Relaxed structures: Li2PbF6

In Li2PbF6, one Li atom in 8 (site 1 of 2) was replaced by Mg, Mn or Ni. All runs used one cell of 36 atoms, in which the atoms and the lattice relaxed.

Li2PbF6 (R3), relaxed in r2SCAN:
{"group": "R3", "cell": {"a": 5.28, "c": 13.799}, "sites": [["F", "9b", 0.0023, 0.3309, 0.5947], ["F", "9b", 0.0281, 0.6368, 0.7671], ["Li", "3a", 0, 0, 0.0006], ["Li", "3a", 0, 0, 0.1988], ["Pb", "3a", 0, 0, 0.5101]]}

Li2PbF6 (R3), relaxed in r2SCAN+rVV10:
{"group": "R3", "cell": {"a": 5.239, "c": 13.618}, "sites": [["F", "9b", 0.0007, 0.3314, 0.5956], ["F", "9b", 0.0226, 0.719, 0.0997], ["Li", "3a", 0, 0, 0.0002], ["Li", "3a", 0, 0, 0.1992], ["Pb", "3a", 0, 0, 0.5094]]}

Mg substituting for Li (site 1 of 2) in Li2PbF6 (R3), 1 in 8, relaxed in r2SCAN:
{"group": "R3", "cell": {"a": 10.628, "c": 13.859}, "sites": [["F", "9b", 0, 0.8347, 0.4053], ["F", "9b", 0.0005, 0.3335, 0.0719], ["F", "9b", 0.0017, 0.8416, 0.071], ["F", "9b", 0.0018, 0.8322, 0.7382], ["F", "9b", 0.0076, 0.1462, 0.9023], ["F", "9b", 0.0139, 0.6512, 0.899], ["F", "9b", 0.0187, 0.198, 0.2338], ["F", "9b", 0.1793, 0.0294, 0.5664], ["Li", "3a", 0, 0, 0.7838], ["Li", "9b", 0.0011, 0.5008, 0.0004], ["Li", "9b", 0.1678, 0.336, 0.1374], ["Mg", "3a", 0, 0, 0.9962], ["Pb", "3a", 0, 0, 0.4887], ["Pb", "9b", 0.1649, 0.3336, 0.8253]]}

Mg substituting for Li (site 1 of 2) in Li2PbF6 (R3), 1 in 8, relaxed in PBEsol:
{"group": "R3", "cell": {"a": 10.703, "c": 14.02}, "sites": [["F", "9b", 0.0003, 0.8414, 0.0711], ["F", "9b", 0.0004, 0.3337, 0.4056], ["F", "9b", 0.0006, 0.8356, 0.4057], ["F", "9b", 0.0021, 0.8322, 0.7388], ["F", "9b", 0.011, 0.1469, 0.9022], ["F", "9b", 0.0153, 0.6989, 0.2315], ["F", "9b", 0.0181, 0.2004, 0.2334], ["F", "9b", 0.1794, 0.0317, 0.566], ["Li", "3a", 0, 0, 0.7854], ["Li", "9b", 0.0016, 0.5008, 0.0008], ["Li", "9b", 0.1677, 0.3362, 0.1375], ["Mg", "3a", 0, 0, 0.9963], ["Pb", "3a", 0, 0, 0.4886], ["Pb", "9b", 0.1649, 0.3336, 0.8245]]}

Mg substituting for Li (site 1 of 2) in Li2PbF6 (R3), 1 in 8, relaxed in r2SCAN+rVV10:
{"group": "R3", "cell": {"a": 10.539, "c": 13.693}, "sites": [["F", "9b", 0.0003, 0.3349, 0.7377], ["F", "9b", 0.0021, 0.8326, 0.737], ["F", "9b", 0.0024, 0.1447, 0.9019], ["F", "9b", 0.0033, 0.841, 0.0705], ["F", "9b", 0.0097, 0.6505, 0.9], ["F", "9b", 0.0197, 0.1946, 0.2345], ["F", "9b", 0.1665, 0.1657, 0.4044], ["F", "9b", 0.1796, 0.4865, 0.2336], ["Li", "3a", 0, 0, 0.7831], ["Li", "9b", 0.0008, 0.5008, 0.0008], ["Li", "9b", 0.1679, 0.336, 0.1372], ["Mg", "3a", 0, 0, 0.9964], ["Pb", "3a", 0, 0, 0.4893], ["Pb", "9b", 0.165, 0.3336, 0.8265]]}

Mn substituting for Li (site 1 of 2) in Li2PbF6 (R3), 1 in 8, spin-polarized, relaxed in r2SCAN:
{"group": "R3", "cell": {"a": 10.515, "c": 14.382}, "sites": [["F", "9b", 0.002, 0.1495, 0.9235], ["F", "9b", 0.0056, 0.3268, 0.4108], ["F", "9b", 0.0121, 0.6537, 0.8979], ["F", "9b", 0.0173, 0.205, 0.2336], ["F", "9b", 0.1638, 0.1578, 0.0797], ["F", "9b", 0.1641, 0.0288, 0.5682], ["F", "9b", 0.1663, 0.6728, 0.0683], ["F", "9b", 0.1671, 0.1582, 0.7371], ["Li", "3a", 0, 0, 0.6799], ["Li", "9b", 0.0048, 0.5043, 0.8095], ["Li", "9b", 0.0058, 0.5041, 0.9969], ["Mn", "3a", 0, 0, 0.0066], ["Pb", "3a", 0, 0, 0.4743], ["Pb", "9b", 0.0197, 0.5037, 0.4945]]}

Mn substituting for Li (site 1 of 2) in Li2PbF6 (R3), 1 in 8, spin-polarized, relaxed in PBEsol:
{"group": "R3", "cell": {"a": 10.642, "c": 14.535}, "sites": [["F", "9b", 0.0046, 0.3242, 0.4094], ["F", "9b", 0.0156, 0.6493, 0.8933], ["F", "9b", 0.0163, 0.2111, 0.2343], ["F", "9b", 0.1392, 0.0007, 0.9341], ["F", "9b", 0.1454, 0.1438, 0.0784], ["F", "9b", 0.1623, 0.0273, 0.5655], ["F", "9b", 0.1683, 0.6738, 0.0671], ["F", "9b", 0.1689, 0.1524, 0.7355], ["Li", "3a", 0, 0, 0.6781], ["Li", "9b", 0.0019, 0.4974, 0.8111], ["Li", "9b", 0.0089, 0.5027, 0.998], ["Mn", "3a", 0, 0, 0.0086], ["Pb", "3a", 0, 0, 0.4726], ["Pb", "9b", 0.0255, 0.5057, 0.4939]]}

Mn substituting for Li (site 1 of 2) in Li2PbF6 (R3), 1 in 8, spin-polarized, relaxed in r2SCAN+rVV10:
{"group": "R3", "cell": {"a": 10.408, "c": 14.259}, "sites": [["F", "9b", 0.0043, 0.3264, 0.4101], ["F", "9b", 0.0078, 0.6527, 0.8992], ["F", "9b", 0.0165, 0.2018, 0.2345], ["F", "9b", 0.1525, 0.0052, 0.9231], ["F", "9b", 0.164, 0.0258, 0.568], ["F", "9b", 0.1648, 0.6737, 0.067], ["F", "9b", 0.1649, 0.1605, 0.0799], ["F", "9b", 0.1675, 0.1557, 0.7374], ["Li", "3a", 0, 0, 0.6777], ["Li", "9b", 0.0048, 0.5039, 0.8099], ["Li", "9b", 0.0048, 0.5033, 0.9967], ["Mn", "3a", 0, 0, 0.007], ["Pb", "3a", 0, 0, 0.4727], ["Pb", "9b", 0.0215, 0.5052, 0.4955]]}

Ni substituting for Li (site 1 of 2) in Li2PbF6 (R3), 1 in 8, spin-polarized, relaxed in r2SCAN:
{"group": "R3", "cell": {"a": 10.632, "c": 13.824}, "sites": [["F", "9b", 0.0001, 0.3324, 0.4054], ["F", "9b", 0.0017, 0.8418, 0.0708], ["F", "9b", 0.0021, 0.8326, 0.7382], ["F", "9b", 0.004, 0.1459, 0.9026], ["F", "9b", 0.0132, 0.6509, 0.899], ["F", "9b", 0.0196, 0.1981, 0.2342], ["F", "9b", 0.1654, 0.165, 0.405], ["F", "9b", 0.1789, 0.029, 0.5666], ["Li", "3a", 0, 0, 0.7819], ["Li", "9b", 0.0009, 0.5009, 0.0006], ["Li", "9b", 0.1675, 0.3361, 0.1374], ["Ni", "3a", 0, 0, 0.9942], ["Pb", "3a", 0, 0, 0.4885], ["Pb", "9b", 0.1647, 0.334, 0.8257]]}

Ni substituting for Li (site 1 of 2) in Li2PbF6 (R3), 1 in 8, spin-polarized, relaxed in PBEsol (doubtful):
{"group": "R3", "cell": {"a": 10.714, "c": 13.94}, "sites": [["F", "9b", 0.0003, 0.3355, 0.0727], ["F", "9b", 0.0017, 0.8323, 0.7389], ["F", "9b", 0.0092, 0.1464, 0.9041], ["F", "9b", 0.0159, 0.65, 0.8975], ["F", "9b", 0.0195, 0.2012, 0.2338], ["F", "9b", 0.1566, 0.155, 0.0702], ["F", "9b", 0.1648, 0.1642, 0.4051], ["F", "9b", 0.1782, 0.0305, 0.5662], ["Li", "3a", 0, 0, 0.7833], ["Li", "9b", 0.0012, 0.5008, 0.0011], ["Li", "9b", 0.1667, 0.3367, 0.1377], ["Ni", "3a", 0, 0, 0.9939], ["Pb", "3a", 0, 0, 0.4881], ["Pb", "9b", 0.1649, 0.3342, 0.8247]]}

Ni substituting for Li (site 1 of 2) in Li2PbF6 (R3), 1 in 8, spin-polarized, relaxed in r2SCAN+rVV10:
{"group": "R3", "cell": {"a": 10.543, "c": 13.658}, "sites": [["F", "9b", 0.0014, 0.3335, 0.0711], ["F", "9b", 0.0025, 0.8329, 0.7372], ["F", "9b", 0.0037, 0.8411, 0.0704], ["F", "9b", 0.0088, 0.6501, 0.9001], ["F", "9b", 0.0207, 0.1947, 0.2347], ["F", "9b", 0.1455, 0.001, 0.9022], ["F", "9b", 0.1667, 0.1654, 0.4041], ["F", "9b", 0.1797, 0.4868, 0.2337], ["Li", "3a", 0, 0, 0.7818], ["Li", "9b", 0.0002, 0.5008, 0.001], ["Li", "9b", 0.1675, 0.336, 0.137], ["Ni", "3a", 0, 0, 0.9945], ["Pb", "3a", 0, 0, 0.489], ["Pb", "9b", 0.165, 0.3341, 0.827]]}
